Computed properties of HgPbSe2 (P4/mmm)

HgPbSe2 was derived from PbS (R3m) by replacing 50% of the Pb by Hg in an ordered pattern, then replacing S by Se.

How was it computed?
The geometry is from PBEsol (VASP, 450 eV cutoff) under symmetry constraints. Values from the machine-learned potential PET-MAD-S 1.6 follow a separate relaxation.

Computing times, on virtual CPUs of a shared server
Method | k-points | One run
PBEsol (VASP) | 10×10×7 | 58 s on 1 CPU
r2SCAN (VASP) | 10×10×7 | 2.5 min on 2 CPUs
PET-MAD-S 1.6 | n/a | under 1 s on 1 CPU
One run is the wall time to compute the 4-atom cell from scratch, at fixed geometry with those k-points, plus any analysis of its bands, orbitals and charges, which differs between methods.

A machine-learned potential finds that this structure, once disturbed, distorts and gains at least 62 meV per atom. The density of states is a broadened average over interpolated bands, and can be 20% or more from the value at the Fermi level itself. The Fermi velocity is from interpolated bands, which at times puts it 10 to 20% too low.

Where are the atoms?
The crystal is tetragonal, P4/mmm (No. 123), with a = 4.177 Å, c = 5.874 Å. Its sites are Se 1b (0, 0, 1/2), 1c (1/2, 1/2, 0); Pb 1a (0, 0, 0); Hg 1d (1/2, 1/2, 1/2).

What is known of its stability?
At 0 K, PBEsol finds no imaginary vibration at the zone centre, though PET-MAD-S 1.6 finds it unstable, with imaginary vibration in a supercell of 32 atoms (down to 82i cm⁻¹).

What does the calculation predict?
Property | PBEsol | PET-MAD-S 1.6
Formation energy (eV/atom) | −0.287 | −0.368
Volume per atom (Å³) | 25.62 | 26.80
Bulk modulus (GPa) | 59 | 52
Density of states at E_F (states/eV per atom) | 0.27 | n/a
Shear modulus (GPa) | 22 | 24
Debye temperature from elasticity (K) | 174 | 184
Highest phonon at Γ (cm⁻¹) | 127 | 116
Mean Fermi velocity (10⁵ m/s) | 6.7 | n/a

It has no band gap in PBEsol. Local-orbital vdW-DF2 in the program SIESTA disagrees on the volume per atom, giving 30.70 Å³.